Relaxed structures: Sr2Pd2In

In Sr2Pd2In, every In atom was replaced by Mg or Zn. Each began in the structure of Sr2Pd2In, and the atoms and the lattice relaxed within its symmetry.

Sr2Pd2Mg (C2/c), relaxed in PBEsol:
{"group": "C2/c", "cell": {"a": 10.354, "b": 6.008, "c": 8.218, "beta": 103.03}, "sites": [["Mg", "4e", 0, 0.1103, 0.25], ["Pd", "8f", 0.1341, 0.1372, 0.005], ["Sr", "8f", 0.1493, 0.3643, 0.6477]]}

Sr2Pd2Zn (C2/c), relaxed in PBEsol:
{"group": "C2/c", "cell": {"a": 10.012, "b": 5.869, "c": 8.107, "beta": 102.7}, "sites": [["Pd", "8f", 0.1283, 0.1309, 0.5051], ["Sr", "8f", 0.1499, 0.365, 0.1494], ["Zn", "4e", 0, 0.1134, 0.75]]}
